Relaxed structures: BaSi2

The amount of F in BaSi2 was varied, by putting it in place of one Si atom (site 1 of 3) in cells of 48 and 24 atoms. In each cell the atoms and the lattice relaxed.

F substituting for Si (site 1 of 3) in BaSi2 (Pnma), 3.12% F, spin-polarized, relaxed in r2SCAN:
48
Lattice="-8.8878 6.7784 -0.0136 8.8962 6.7898 -0.0346 0.0181 6.8251 -11.7118" pbc="T T T"
Si -6.176 11.899 -11.324
Si 2.71 11.879 -11.342
Si -0.71 8.495 -10.681
Ba 3.059 15.276 -10.642
Ba 3.014 8.506 -10.544
Si -0.521 15.31 -10.33
Si -2.499 14.113 -10.123
Si 6.214 14.075 -10.08
Si -2.692 9.673 -10.046
Si -2.51 16.452 -9.973
Ba -0.112 11.868 -9.459
Ba -0.108 18.695 -9.469
Ba -4.52 11.911 -8.183
Ba 4.373 11.885 -8.164
Si 1.765 7.303 -7.553
Si 1.71 14.078 -7.597
Si 1.712 16.497 -7.593
Si 1.763 9.694 -7.549
Si -5.206 8.5 -6.977
Ba -1.419 8.497 -6.995
Si 3.748 8.499 -6.93
Ba -1.444 15.295 -6.84
Si -1.722 11.945 -6.331
Si -1.743 5.137 -6.185
Si 1.795 8.495 -5.492
Si 1.751 15.284 -5.545
Si -3.67 11.836 -4.891
Ba 1.457 11.863 -4.77
Si 5.178 11.887 -4.834
Ba 1.425 5.127 -4.725
Si -1.663 10.658 -4.347
Si -1.713 13.037 -4.21
Si -1.746 3.902 -4.144
Si -1.753 6.284 -4.093
Ba 4.548 8.439 -3.579
Ba -4.288 8.509 -3.612
Ba 0.129 1.675 -2.265
Ba -0.194 8.545 -2.034
Si 2.667 3.89 -1.715
Si -6.145 6.253 -1.693
Si 2.666 6.286 -1.672
F -2.684 9.152 -1.713
Si 2.679 10.648 -1.702
Ba -3.008 11.704 -1.199
Ba -3.017 4.988 -1.097
Si 0.749 11.915 -1.054
Si 0.708 5.066 -1.023
Si 6.218 8.427 -0.429

F substituting for Si (site 1 of 3) in BaSi2 (Pnma), 3.12% F, spin-polarized, relaxed in PBEsol:
48
Lattice="-8.7133 6.6741 0.0325 8.7122 6.6727 -0.0856 0.0771 6.7191 -11.382" pbc="T T T"
Si -5.955 11.73 -10.969
Si 2.741 11.677 -11.04
Si -0.592 8.36 -10.352
Ba 3.136 15.032 -10.442
Ba -5.558 15.046 -10.262
Si 6.125 13.823 -9.833
Si -2.209 13.894 -9.771
Si -2.592 9.539 -9.738
Si -0.074 15.063 -9.595
Si -2.23 16.185 -9.648
Ba -0.064 11.61 -9.257
Ba -0.06 18.461 -9.27
Ba 4.302 11.705 -7.966
Ba -4.406 11.715 -7.928
Si 1.491 13.809 -7.49
Si 1.489 16.269 -7.487
Si 1.741 7.169 -7.409
Si 1.732 9.561 -7.409
Si -5.211 8.371 -6.915
Ba -1.362 8.359 -6.779
Si 3.717 8.373 -6.779
Ba -1.542 15.039 -6.557
Si -1.613 11.702 -6.154
Si -1.643 5.081 -6.03
Si 1.6 15.035 -5.44
Si 1.746 8.365 -5.336
Si -3.594 11.619 -4.716
Ba 1.443 11.652 -4.678
Si 5.078 11.717 -4.708
Ba 1.42 5.067 -4.645
Si -1.58 10.431 -4.132
Si -1.646 3.857 -3.97
Si -1.63 12.822 -4.038
Si -1.652 6.246 -3.927
Ba -4.227 8.37 -3.595
Ba 4.487 8.309 -3.526
Ba 0.171 1.65 -2.18
Si 2.626 3.827 -1.765
Si -5.994 6.159 -1.693
Si 2.624 6.229 -1.69
Si 2.629 10.427 -1.715
Ba -0.327 8.388 -1.605
F -2.815 8.96 -1.582
Ba -2.971 11.532 -1.154
Si 0.658 4.992 -1.072
Si 0.702 11.726 -1.094
Ba -2.952 4.925 -1.049
Si 6.09 8.293 -0.514

F substituting for Si (site 1 of 3) in BaSi2 (Pnma), 3.12% F, spin-polarized, relaxed in HSEsol:
48
Lattice="-8.7331 6.6856 -0.0029 8.7394 6.6941 -0.0489 0.0334 6.7341 -11.5079" pbc="T T T"
Si -6.029 11.744 -11.113
Si 2.696 11.714 -11.147
Si -0.67 8.379 -10.479
Ba 3.037 15.068 -10.477
Ba 3.003 8.391 -10.368
Si -0.374 15.096 -10.023
Si -2.649 9.551 -9.864
Si -2.391 13.916 -9.91
Si 6.098 13.87 -9.915
Si -2.404 16.229 -9.783
Ba -0.109 11.683 -9.324
Ba -0.105 18.459 -9.334
Ba 4.291 11.722 -8.024
Ba -4.442 11.751 -8.028
Si 1.614 13.868 -7.501
Si 1.615 16.288 -7.497
Si 1.721 7.194 -7.44
Si 1.715 9.576 -7.437
Si -5.14 8.386 -6.907
Ba -1.402 8.379 -6.876
Si 3.689 8.389 -6.831
Ba -1.46 15.08 -6.693
Si -1.652 11.762 -6.229
Si -1.678 5.075 -6.091
Si 1.675 15.071 -5.462
Si 1.739 8.382 -5.387
Si -3.607 11.664 -4.789
Ba 1.416 5.063 -4.654
Ba 1.443 11.695 -4.694
Si 5.088 11.727 -4.743
Si -1.607 10.486 -4.247
Si -1.681 3.846 -4.052
Si -1.655 12.859 -4.119
Si -1.688 6.219 -4.009
Ba -4.21 8.39 -3.579
Ba 4.484 8.325 -3.541
Ba 0.148 1.653 -2.213
Ba -0.218 8.423 -1.892
Si 2.63 3.838 -1.724
Si -6.017 6.17 -1.687
Si 2.633 6.224 -1.663
F -2.681 9.019 -1.66
Si 2.643 10.479 -1.693
Ba -2.958 11.55 -1.185
Ba -2.959 4.922 -1.081
Si 0.724 11.757 -1.066
Si 0.679 4.999 -1.04
Si 6.093 8.311 -0.458

F substituting for Si (site 1 of 3) in BaSi2 (Pnma), 3.12% F, spin-polarized, relaxed in HSE06:
48
Lattice="-8.8424 6.7533 -0.0119 8.8508 6.7647 -0.0398 0.0226 6.803 -11.6695" pbc="T T T"
Si 2.704 11.836 -11.303
Si -6.132 11.861 -11.279
Si -0.697 8.465 -10.639
Ba 3.059 15.222 -10.607
Ba 3.007 8.477 -10.503
Si -0.478 15.252 -10.252
Si -2.464 14.062 -10.063
Si -2.68 9.643 -10.009
Si 6.18 14.021 -10.047
Si -2.475 16.393 -9.921
Ba -0.112 11.821 -9.437
Ba -0.108 18.631 -9.447
Ba 4.351 11.843 -8.133
Ba -4.496 11.871 -8.149
Si 1.68 14.022 -7.584
Si 1.682 16.445 -7.579
Si 1.751 7.275 -7.535
Si 1.749 9.666 -7.531
Si -5.183 8.471 -6.971
Ba -1.408 8.467 -6.974
Si 3.734 8.472 -6.916
Ba -1.437 15.238 -6.803
Si -1.699 11.898 -6.315
Si -1.725 5.122 -6.165
Si 1.78 8.466 -5.473
Si 1.733 15.228 -5.533
Si -3.651 11.789 -4.871
Ba 1.449 11.818 -4.757
Si 5.15 11.846 -4.813
Ba 1.416 5.111 -4.711
Si -1.643 10.609 -4.331
Si -1.692 12.988 -4.192
Si -1.726 3.886 -4.122
Si -1.732 6.267 -4.072
Ba 4.527 8.408 -3.578
Ba -4.264 8.477 -3.61
Ba 0.135 1.669 -2.254
Ba -0.196 8.516 -2.002
Si 2.652 3.878 -1.724
Si -6.107 6.23 -1.696
Si 2.653 6.273 -1.672
F -2.677 9.124 -1.709
Si 2.668 10.601 -1.702
Ba -3.001 11.669 -1.203
Ba -3.008 4.965 -1.097
Si 0.741 11.875 -1.062
Si 0.695 5.05 -1.032
Si 6.182 8.396 -0.44

F substituting for Si (site 1 of 3) in BaSi2 (Pnma), 6.25% F, relaxed in r2SCAN:
24
Lattice="0.0197 -6.9014 0.0456 -8.6658 0.0255 0.0654 0.0869 0.0776 -11.6067" pbc="T T T"
Si -5.942 -1.673 -11.181
Ba -5.191 -5.111 -10.632
Si -2.031 -6.28 -9.9
Si -2.049 -4.016 -9.74
Si -8.54 -5.094 -9.58
Ba -0.003 -1.687 -9.294
Ba -4.3 -1.646 -8.128
Si -7.066 -6.315 -7.533
Si -7.054 -3.869 -7.504
Si -5.074 -5.103 -7.045
Ba -1.503 -5.143 -6.578
Si -1.673 -1.631 -6.086
Si -6.974 -5.116 -5.483
Si -3.683 -1.709 -4.758
Ba -7.286 -1.664 -4.631
Si -1.711 -2.895 -4.07
Si -1.756 -0.507 -3.964
Ba -4.324 -5.156 -3.506
Si -6.239 -2.948 -1.638
Si -6.109 -0.538 -1.638
Ba -0.437 -5.167 -1.4
F -3.04 -4.578 -1.374
Ba -2.998 -1.968 -1.079
Si -8.068 -1.648 -0.852

F substituting for Si (site 1 of 3) in BaSi2 (Pnma), 6.25% F, relaxed in PBEsol:
24
Lattice="0.0173 -6.7621 0.0462 -8.5244 0.0223 0.0348 0.0469 0.0792 -11.2825" pbc="T T T"
Si -5.9 -1.63 -10.875
Ba -5.161 -5.001 -10.349
Si -2.072 -6.177 -9.623
Si -2.092 -3.91 -9.479
Si -8.424 -4.993 -9.296
Ba -0.048 -1.65 -9.059
Ba -4.277 -1.608 -7.897
Si -7.01 -6.228 -7.318
Si -7.015 -3.769 -7.307
Si -5.014 -4.994 -6.842
Ba -1.524 -5.044 -6.39
Si -1.589 -1.622 -5.971
Si -6.942 -5.006 -5.266
Si -3.606 -1.694 -4.598
Ba -7.135 -1.623 -4.565
Si -1.606 -2.867 -3.932
Si -1.653 -0.475 -3.85
Ba -4.232 -5.054 -3.454
Si -6.136 -2.915 -1.663
Si -6.006 -0.493 -1.663
Ba -0.422 -5.048 -1.368
F -3.023 -4.497 -1.314
Ba -2.978 -1.91 -1.055
Si -7.995 -1.605 -0.939

F substituting for Si (site 1 of 3) in BaSi2 (Pnma), 6.25% F, relaxed in HSE06:
24
Lattice="0.0183 -6.8785 0.0525 -8.6302 0.0238 0.0711 0.0945 0.0893 -11.5651" pbc="T T T"
Si -5.913 -1.66 -11.13
Ba -5.18 -5.088 -10.559
Si -2.027 -6.249 -9.838
Si -2.051 -3.992 -9.673
Si -8.5 -5.069 -9.528
Ba -0.011 -1.672 -9.268
Ba -4.279 -1.635 -8.088
Si -7.044 -6.295 -7.5
Si -7.038 -3.846 -7.472
Si -5.051 -5.076 -7.012
Ba -1.487 -5.124 -6.547
Si -1.657 -1.621 -6.072
Si -6.945 -5.093 -5.451
Si -3.662 -1.701 -4.733
Ba -7.256 -1.656 -4.609
Si -1.687 -2.887 -4.056
Si -1.731 -0.499 -3.946
Ba -4.293 -5.138 -3.493
Si -6.21 -2.944 -1.631
Si -6.087 -0.533 -1.627
Ba -0.418 -5.146 -1.391
F -2.991 -4.546 -1.389
Ba -2.989 -1.95 -1.08
Si -8.043 -1.651 -0.85
